Relaxed structures: VPtTe4

In VPtTe4, every V atom was replaced by Nb or Ta. Each began in the structure of VPtTe4, and the atoms and the lattice relaxed within its symmetry.

VPtTe4 (P2/m), spin-polarized, unstable to distortion according to a learned potential, relaxed in PBE+D3(BJ) (VASP):
{"group": "P2/m", "cell": {"a": 5.636, "b": 3.839, "c": 6.849, "beta": 90.72}, "sites": [["Pt", "1a", 0, 0, 0], ["Te", "2m", 0.273, 0, 0.3342], ["Te", "2n", 0.2595, 0.5, 0.8324], ["V", "1f", 0, 0.5, 0.5]]}

NbPtTe4 (P2/m), held on the lattice of VPtTe4, relaxed in PBE+D3(BJ) (VASP):
{"group": "P2/m", "cell": {"a": 5.637, "b": 3.838, "c": 6.849, "beta": 90.72}, "sites": [["Nb", "1f", 0, 0.5, 0.5], ["Pt", "1a", 0, 0, 0], ["Te", "2m", 0.2892, 0, 0.3302], ["Te", "2n", 0.2635, 0.5, 0.8393]]}
